Relaxed structures: Cu2CdGeTe4

The amount of Au in Cu2CdGeTe4 was varied, by putting it in place of one Cu atom in cells of 64, 40 and 16 atoms. In each cell the atoms and the lattice relaxed.

Au substituting for Cu in Cu2CdGeTe4 (I-42m), 6.25% Au, relaxed in r2SCAN:
{"group": "I-4", "cell": {"a": 12.389, "c": 24.046}, "sites": [["Au", "2d", 0, 0.5, 0.75], ["Cd", "8g", 0.0007, 0.7501, 0.3748], ["Cd", "8g", 0.001, 0.7516, 0.8764], ["Cu", "2a", 0, 0, 0], ["Cu", "2b", 0, 0, 0.5], ["Cu", "2c", 0, 0.5, 0.25], ["Cu", "4e", 0, 0, 0.2498], ["Cu", "4f", 0, 0.5, 0.0001], ["Cu", "8g", 0.2467, 0.2525, 0.249], ["Cu", "8g", 0.2494, 0.25, 0.5003], ["Ge", "8g", 0, 0.2504, 0.1247], ["Ge", "8g", 0.001, 0.7518, 0.6243], ["Te", "8g", 0.1167, 0.631, 0.1934], ["Te", "8g", 0.1168, 0.3674, 0.5563], ["Te", "8g", 0.117, 0.8668, 0.0556], ["Te", "8g", 0.1173, 0.1325, 0.6939], ["Te", "8g", 0.1173, 0.1321, 0.1933], ["Te", "8g", 0.1181, 0.3679, 0.0562], ["Te", "8g", 0.1186, 0.8694, 0.5559], ["Te", "8g", 0.1252, 0.6384, 0.6908]]}

Au substituting for Cu in Cu2CdGeTe4 (I-42m), 6.25% Au, relaxed in PBEsol:
{"group": "I-4", "cell": {"a": 12.282, "c": 23.888}, "sites": [["Au", "2d", 0, 0.5, 0.75], ["Cd", "8g", 0.0009, 0.7503, 0.3748], ["Cd", "8g", 0.0013, 0.752, 0.8765], ["Cu", "2a", 0, 0, 0], ["Cu", "2b", 0, 0, 0.5], ["Cu", "2c", 0, 0.5, 0.25], ["Cu", "4e", 0, 0, 0.2498], ["Cu", "4f", 0, 0.5, 0.0002], ["Cu", "8g", 0.2467, 0.2526, 0.2491], ["Cu", "8g", 0.2494, 0.2499, 0.5002], ["Ge", "8g", 0.0001, 0.2505, 0.1247], ["Ge", "8g", 0.0008, 0.7517, 0.6243], ["Te", "8g", 0.1181, 0.6296, 0.1941], ["Te", "8g", 0.1182, 0.868, 0.0548], ["Te", "8g", 0.1182, 0.3688, 0.5555], ["Te", "8g", 0.1185, 0.1309, 0.1941], ["Te", "8g", 0.1185, 0.1313, 0.6947], ["Te", "8g", 0.1194, 0.3692, 0.0554], ["Te", "8g", 0.1198, 0.8705, 0.5552], ["Te", "8g", 0.1267, 0.637, 0.6914]]}

Au substituting for Cu in Cu2CdGeTe4 (I-42m), 10% Au, relaxed in r2SCAN:
{"group": "I-4", "cell": {"a": 13.87, "c": 12.033}, "sites": [["Au", "2d", 0, 0.5, 0.75], ["Cd", "2b", 0, 0, 0.5], ["Cd", "8g", 0.1003, 0.7015, 0.0041], ["Cu", "2c", 0, 0.5, 0.25], ["Cu", "8g", 0.0988, 0.1965, 0.7517], ["Cu", "8g", 0.1014, 0.2008, 0.2494], ["Ge", "2a", 0, 0, 0], ["Ge", "8g", 0.0998, 0.7015, 0.4983], ["Te", "8g", 0.0449, 0.3396, 0.6311], ["Te", "8g", 0.0485, 0.8584, 0.8641], ["Te", "8g", 0.0511, 0.8421, 0.3609], ["Te", "8g", 0.0593, 0.3535, 0.1379], ["Te", "8g", 0.2399, 0.7452, 0.6391]]}

Au substituting for Cu in Cu2CdGeTe4 (I-42m), 10% Au, relaxed in PBEsol:
{"group": "I-4", "cell": {"a": 13.754, "c": 11.933}, "sites": [["Au", "2d", 0, 0.5, 0.75], ["Cd", "2b", 0, 0, 0.5], ["Cd", "8g", 0.1006, 0.7018, 0.0043], ["Cu", "2c", 0, 0.5, 0.25], ["Cu", "8g", 0.0986, 0.1962, 0.7517], ["Cu", "8g", 0.1014, 0.2009, 0.2495], ["Ge", "2a", 0, 0, 0], ["Ge", "8g", 0.0998, 0.7013, 0.4983], ["Te", "8g", 0.0463, 0.3398, 0.6323], ["Te", "8g", 0.0491, 0.8574, 0.8628], ["Te", "8g", 0.0505, 0.843, 0.3597], ["Te", "8g", 0.0581, 0.3531, 0.1393], ["Te", "8g", 0.2409, 0.7453, 0.6407]]}

Au substituting for Cu in Cu2CdGeTe4 (I-42m), 25% Au, relaxed in r2SCAN:
16
Lattice="3.1172 3.1151 -6.0461 -3.1172 -3.1151 -6.0461 -6.2402 6.236 0" pbc="T T T"
Cu -0.001 3.117 -9.035
Au -3.122 6.235 -9.041
Te -1.467 1.469 -7.73
Te -4.843 4.69 -7.63
Ge -6.205 -0.005 -6.046
Ge -0.032 0.008 -6.046
Cd -3.078 3.117 -6.048
Cd 3.075 3.116 -6.048
Te -1.551 -1.411 -4.434
Te -4.686 1.413 -4.434
Te 1.454 1.46 -4.39
Te -1.457 4.773 -4.39
Cu -3.122 6.235 -3.071
Cu -0.001 3.117 -3.034
Te -1.653 1.649 -1.684
Te -4.517 4.664 -1.584

Au substituting for Cu in Cu2CdGeTe4 (I-42m), 25% Au, relaxed in PBEsol:
16
Lattice="3.0929 3.0904 -5.9937 -3.0929 -3.0904 -5.9937 -6.1887 6.1837 0" pbc="T T T"
Cu -0.001 3.091 -8.956
Au -3.095 6.183 -8.963
Te -1.466 1.465 -7.682
Te -4.787 4.632 -7.579
Ge -6.159 -0.004 -5.994
Ge -0.028 0.006 -5.994
Cd -3.045 3.088 -5.994
Cd 3.043 3.094 -5.994
Te -1.553 -1.412 -4.383
Te -4.634 1.413 -4.383
Te 1.454 1.461 -4.333
Te -1.455 4.722 -4.333
Cu -0.001 3.091 -3.005
Cu -3.095 6.183 -3.045
Te -1.629 1.626 -1.688
Te -4.496 4.644 -1.585
